Relaxed structures: Hf3ZrO8

One point defect at a time was put into Hf3ZrO8: Zr-on-Hf antisite (site 2 of 2); O interstitial. The perfect cell has 24 atoms. Its lattice was held, and the atoms relaxed.

A neutral Zr-on-Hf antisite (site 2 of 2) in Hf3ZrO8 (I-42m), 24-atom cell, relaxed in PBEsol (VASP):
{"group": "Amm2", "cell": {"a": 7.122, "b": 7.122, "c": 10.285}, "sites": [["Hf", "2b", 0.5, 0, 0], ["Hf", "8f", 0.2505, 0.2498, 0.75], ["O", "4c", 0.2499, 0, 0.6029], ["O", "4c", 0.2511, 0, 0.3505], ["O", "4c", 0.2514, 0, 0.851], ["O", "4c", 0.2516, 0, 0.1018], ["O", "4d", 0, 0.249, 0.1495], ["O", "4d", 0, 0.2499, 0.3972], ["O", "4e", 0.5, 0.2484, 0.8981], ["O", "4e", 0.5, 0.2487, 0.149], ["Zr", "2a", 0, 0, 0.0005], ["Zr", "2a", 0, 0, 0.5], ["Zr", "2b", 0.5, 0, 0.4995]]}

A neutral O interstitial in Hf3ZrO8 (I-42m), 24-atom cell, relaxed in PBEsol (VASP):
25
Lattice="2.5178 2.5178 -5.1425 2.5178 2.5178 5.1425 5.0357 -5.0357 0" pbc="T T T"
O 3.957 1.352 -3.683
O 6.102 -1.104 -3.588
Hf 2.482 0.152 -2.633
Hf 5.117 -2.531 -2.459
O 6.2 1.259 -1.682
O 3.773 -1.135 -1.635
O 8.798 -1.161 -1.428
O 1.274 1.255 -1.412
O 3.656 1.423 -1.207
O 6.287 -1.282 -1.045
Zr 4.923 0.144 -0.314
Hf 2.693 -2.294 -0.002
Hf 7.522 -2.447 0.114
O 6.038 1.772 0.796
O 4.108 -1.261 0.944
O 6.182 -3.767 1.102
O 6.351 0.374 1.095
O 3.905 3.854 1.128
O 3.711 1.317 1.43
O 6.681 -1.619 1.804
Hf 5.007 -2.497 2.548
Hf 2.473 0.176 2.597
O 3.809 1.295 4.001
O 6.296 -1.124 4.138
Zr 7.577 -2.484 5.083
